Relaxed structures: Si5C3Ge2

Biaxial strain was applied to Si5C3Ge2 in the (0001) plane. Positive strain is tensile. Indices refer to the conventional cell of the ordered crystal (R3m). The atoms and the rest of the lattice relaxed, so that the only stress is the imposed one.

Si5C3Ge2 (R3m), relaxed in PBE (VASP):
{"group": "R3m", "cell": {"a": 3.286, "c": 44.532}, "sites": [["C", "3a", 0, 0, 0.1949], ["C", "3a", 0, 0, 0.8058], ["C", "3a", 0, 0, 0.9998], ["Ge", "3a", 0, 0, 0.4057], ["Ge", "3a", 0, 0, 0.6003], ["Si", "3a", 0, 0, 0.0428], ["Si", "3a", 0, 0, 0.2376], ["Si", "3a", 0, 0, 0.46], ["Si", "3a", 0, 0, 0.6544], ["Si", "3a", 0, 0, 0.8488]]}

Si5C3Ge2 (R3m), +1% biaxial strain in the (0001) plane, relaxed in PBE (VASP):
{"group": "R3m", "cell": {"a": 3.32, "c": 44.327}, "sites": [["C", "3a", 0, 0, 0.195], ["C", "3a", 0, 0, 0.8057], ["C", "3a", 0, 0, 0.9998], ["Ge", "3a", 0, 0, 0.4054], ["Ge", "3a", 0, 0, 0.6001], ["Si", "3a", 0, 0, 0.0429], ["Si", "3a", 0, 0, 0.2378], ["Si", "3a", 0, 0, 0.46], ["Si", "3a", 0, 0, 0.6545], ["Si", "3a", 0, 0, 0.8489]]}

Si5C3Ge2 (R3m), +2% biaxial strain in the (0001) plane, relaxed in PBE (VASP):
{"group": "R3m", "cell": {"a": 3.353, "c": 43.932}, "sites": [["C", "3a", 0, 0, 0.1951], ["C", "3a", 0, 0, 0.8054], ["C", "3a", 0, 0, 0.9999], ["Ge", "3a", 0, 0, 0.4049], ["Ge", "3a", 0, 0, 0.5998], ["Si", "3a", 0, 0, 0.0435], ["Si", "3a", 0, 0, 0.2383], ["Si", "3a", 0, 0, 0.4597], ["Si", "3a", 0, 0, 0.6545], ["Si", "3a", 0, 0, 0.849]]}

Si5C3Ge2 (R3m), +3% biaxial strain in the (0001) plane, relaxed in PBE (VASP):
{"group": "R3m", "cell": {"a": 3.385, "c": 43.571}, "sites": [["C", "3a", 0, 0, 0.1948], ["C", "3a", 0, 0, 0.8048], ["C", "3a", 0, 0, 0], ["Ge", "3a", 0, 0, 0.4005], ["Ge", "3a", 0, 0, 0.5956], ["Si", "3a", 0, 0, 0.1509], ["Si", "3a", 0, 0, 0.3456], ["Si", "3a", 0, 0, 0.5406], ["Si", "3a", 0, 0, 0.7612], ["Si", "3a", 0, 0, 0.9561]]}

Si5C3Ge2 (R3m), +3% biaxial strain in the (0001) plane, other dimensions held, relaxed in PBE (VASP):
{"group": "R3m", "cell": {"a": 3.385, "c": 44.517}, "sites": [["C", "3a", 0, 0, 0.1944], ["C", "3a", 0, 0, 0.8047], ["C", "3a", 0, 0, 0.9999], ["Ge", "3a", 0, 0, 0.4005], ["Ge", "3a", 0, 0, 0.5954], ["Si", "3a", 0, 0, 0.151], ["Si", "3a", 0, 0, 0.3456], ["Si", "3a", 0, 0, 0.5404], ["Si", "3a", 0, 0, 0.7616], ["Si", "3a", 0, 0, 0.9564]]}
